Crystal record: Pb2SbI (R-3m)

The starting structure is a calculated one, made by putting other elements into a structure from the Materials Project or the Crystallography Open Database and relaxing it with the learned potential PET-OMat.

How was it computed?
r2SCAN: meta-GGA DFT (VASP), gave the structure
HSE06: hybrid DFT (VASP), relaxed for itself
PBEsol: plane-wave DFT (VASP), relaxed for itself

Computing times, on virtual CPUs of a shared Intel Xeon server
Method | k-points | One run
r2SCAN (VASP) | 8×8×8 | 2.7 min on 1 CPU
PBEsol (VASP) | 8×8×8 | 50 s on 1 CPU
revTPSS (VASP) | 8×8×8 | 2.1 min on 1 CPU
SCAN+rVV10 (VASP) | 8×8×8 | 3.2 min on 1 CPU
M11 (VASP) | 4×4×4 | 8.5 min on 6 CPUs
HSE06 (VASP) | 4×4×4 | 2.8 min on 12 CPUs
One run is the wall time to compute the 4-atom cell from scratch, at fixed geometry with those k-points, plus any analysis of its bands, orbitals and charges, which differs between methods. Semilocal runs correct the energies, forces and stresses of HSE06 (VASP) for a coarse k-mesh, and a single run's time leaves them out.

Spin-orbit coupling is left out of the properties listed below, though the crystal holds I, Pb and Sb. The formation energy's elemental references include the I2 molecule. The thermal expansion is from quasi-harmonic theory to first order, for the perfect crystal. Against 74 measured crystals, r2SCAN's mean coefficient was typically 10% off, and one time in ten 30% or more. PBEsol's was no worse, at 9% and 21%. The phonons were computed in supercells, with k-meshes of their own. The learned potential's expansion is only a rough guide: typically 10% off PBEsol's, and at times a third or more. The HSE06 k-mesh is coarse, which can put its gap about 0.05 eV off.

What does the calculation predict?
Property | r2SCAN | HSE06 | PBEsol
Band gap (eV) | 0.13 | 0.17 | 0.00
Formation energy (eV/atom) | −0.417 | −0.339 | −0.321
Volume per atom (Å³) | 36.51 | 36.22 | 34.73
Mean linear thermal expansion coefficient at 300 K (10⁻⁶/K) | 21.6 | n/a | 19.8

M11 typically makes a semiconductor's gap 4.2 eV too wide. The hybrid M11 in the program VASP disagrees on the band gap, giving 4.46 eV.

What is known of its stability?
At 0 K, r2SCAN finds no imaginary vibration at the zone centre.

Where are the atoms?
The crystal is trigonal (R-3m). Its primitive cell in extended XYZ format, in Å:
4
Lattice="-2.3175 4.014 0 2.3175 4.014 0 2.3175 -1.338 -7.8495" pbc="T T T"
Sb 0 0 0
I 2.318 1.338 -3.925
Pb 0 2.676 -1.647
Pb 2.318 4.014 -6.203